Crystal record: Hf8Ag2CuNi (I4/mmm)

This crystal was built from Hf4PtCu (P4/mmm) by replacing Pt by Ag, then replacing 50% of the Cu by Ni in an ordered pattern.

r2SCAN: meta-GGA DFT (our DFT code), gave the structure
HSE06: hybrid DFT (our DFT code), relaxed for itself
PBEsol: plane-wave DFT (our DFT code), relaxed for itself
SevenNet-l3i5: machine-learned potential, relaxed for itself

Computing times, on virtual CPUs of a shared AMD EPYC server
Method | k-points | One run
r2SCAN (our DFT code) | 7×7×7 | 79 s on 2 CPUs
PBEsol (our DFT code) | 7×7×7 | 85 s on 1 CPU
r2SCAN (our DFT code, second run) | 7×7×7 | 81 s on 2 CPUs
MS-B86bl (VASP) | 7×7×7 | not given
HSE06 (our DFT code) | 7×7×7 | 74 s on 16 CPUs
SevenNet-l3i5 | n/a | under 1 s on 1 CPU
One run is the wall time to compute the 12-atom cell from scratch, at fixed geometry with those k-points, plus any analysis of its bands, orbitals and charges, which differs between methods.

The properties listed below are for a state with no moment on Ni. HSE06 tends to make a metal's bands too wide and its moments too large, so a GGA is often nearer to measurement. The density of states is a broadened average over interpolated bands, and can be 20% or more from the value at the Fermi level itself.

Tetragonal, I4/mmm (No. 139), with a = 4.480 Å, c = 23.037 Å
Ni 2b (0, 0, 1/2)
Cu 2a (0, 0, 0)
Hf 8g (0, 1/2, 0.0732), 4e (0, 0, 0.3364), 4e (0, 0, 0.1630)
Ag 4d (0, 1/2, 1/4)

At 0 K, r2SCAN finds no imaginary vibration at the zone centre.

Property | Method and value
Formation energy (eV/atom) | HSE06 gives −0.152
Volume per atom (Å³) | r2SCAN gives 19.27, HSE06 gives 19.61, PBEsol gives 18.80, SevenNet-l3i5 gives 19.53
Bulk modulus (GPa) | PBEsol gives 131, SevenNet-l3i5 gives 115
Density of states within 0.4 eV of E_F (states/eV per atom) | r2SCAN gives 0.57, HSE06 gives 0.41, PBEsol gives 0.60
Shear modulus (GPa) | PBEsol gives 60, SevenNet-l3i5 gives 28
Debye temperature from elasticity (K) | PBEsol gives 269, SevenNet-l3i5 gives 187

It has no band gap in r2SCAN. It has none in HSE06 either.